Relaxed structures: Cd4HgS4Se

Films of Cd4HgS4Se with (010) faces were cut to different thicknesses. Each has the bulk's composition, and bare surfaces. Indices refer to the conventional cell of the ordered crystal (Cm). The in-plane lattice was held at the bulk's, and all atoms relaxed.

The (010) surface of Cd4HgS4Se (Cm), 8.3 Å film, relaxed in HSE06:
40
Lattice="21.0141 0.0026 0 -0.0015 5.9363 0 0 0 19.2465" pbc="T T F"
Se 8.407 4.423 6.129
S 4.16 4.382 6.346
S 16.782 4.357 6.314
S 0.03 4.406 6.373
S 12.64 4.395 6.365
Cd 2.094 3.199 6.997
Hg 6.272 3.237 6.973
Cd 10.543 3.226 6.951
Cd 14.701 3.203 7.006
Cd 18.924 3.299 6.957
Hg 16.747 5.831 8.328
Cd 8.385 5.919 8.294
Cd 4.221 5.842 8.386
Cd 12.605 5.835 8.42
Cd 0.065 5.804 8.456
S 6.284 1.375 8.642
S 10.522 1.372 8.618
S 2.127 1.361 8.677
S 14.682 1.374 8.691
Se 18.916 1.388 8.717
Se 8.408 4.355 10.529
S 0.014 4.339 10.629
S 4.174 4.341 10.555
S 12.633 4.33 10.569
S 16.791 4.344 10.604
Cd 10.573 2.837 10.79
Cd 2.098 2.865 10.827
Hg 6.241 2.861 10.919
Cd 14.729 2.875 10.861
Cd 18.893 2.952 10.952
Cd 4.195 0.234 12.241
Cd 12.602 0.232 12.25
Cd 0.037 0.256 12.296
Cd 8.418 0.329 12.289
Hg 16.78 0.271 12.274
S 2.134 1.426 12.881
S 6.275 1.388 12.933
S 10.538 1.439 12.873
S 14.668 1.415 12.9
Se 18.915 1.456 13.117
